Computed properties of Zr6FeCu5 (Immm)

Zr6FeCu5 was derived from Zr6FeZn5 (Immm) by replacing Zn by Cd, then replacing Cd by Cu.

We optimised the atoms and lattice with plane-wave PBEsol, keeping the symmetry. We then ran the hybrid HSE06 on the result. For comparison we relaxed it with the machine-learned potential PET-OMat-S and r2SCAN.

Computing times, on virtual CPUs of a shared AMD EPYC server
Method | k-points | One run
PBEsol | 7×7×7 | 83 s on 1 CPU
r2SCAN | 7×7×7 | 70 s on 1 CPU
HSE06 | 7×7×7 | 65 s on 16 CPUs
PET-OMat-S | n/a | under 1 s on 1 CPU
One run is the wall time to compute the 12-atom cell from scratch, at fixed geometry with those k-points, plus any analysis of its bands, orbitals and charges, which differs between methods.

The properties listed below are for a state with no moment on Fe. HSE06 tends to make a metal's bands too wide and its moments too large, so a GGA is often nearer to measurement. The density of states is a broadened average over interpolated bands, and can be 20% or more from the value at the Fermi level itself.

The crystal is orthorhombic (Immm). Its primitive cell in extended XYZ format, in Å:
12
Lattice="-4.5318 0 0 0 6.4785 0 2.2659 -3.2392 -6.7533" pbc="T T T"
Fe -2.266 0 0
Cu -2.266 3.239 0
Cu -2.266 3.239 -4.348
Cu 0 0 -2.405
Cu 0 3.239 -2.279
Cu -2.266 0 -4.474
Zr 0 1.561 0
Zr 0 4.917 0
Zr -2.266 4.902 -2.167
Zr 0 -1.663 -4.587
Zr -2.266 1.576 -2.167
Zr 0 1.663 -4.587

At 0 K, PBEsol finds a vibration that is very soft or unstable.

Property | PBEsol | HSE06 | PET-OMat-S | r2SCAN
Formation energy (eV/atom) | −0.148 | n/a | −0.138 | −0.092
Volume per atom (Å³) | 16.52 | n/a | 17.13 | 16.97
Bulk modulus (GPa) | n/a | n/a | 119 | n/a
Density of states within 0.4 eV of E_F (states/eV per atom) | 0.92 | 0.72 | n/a | 0.89

It has no band gap in PBEsol, and the states at the Fermi level are mainly Zr d. It has none in HSE06 either.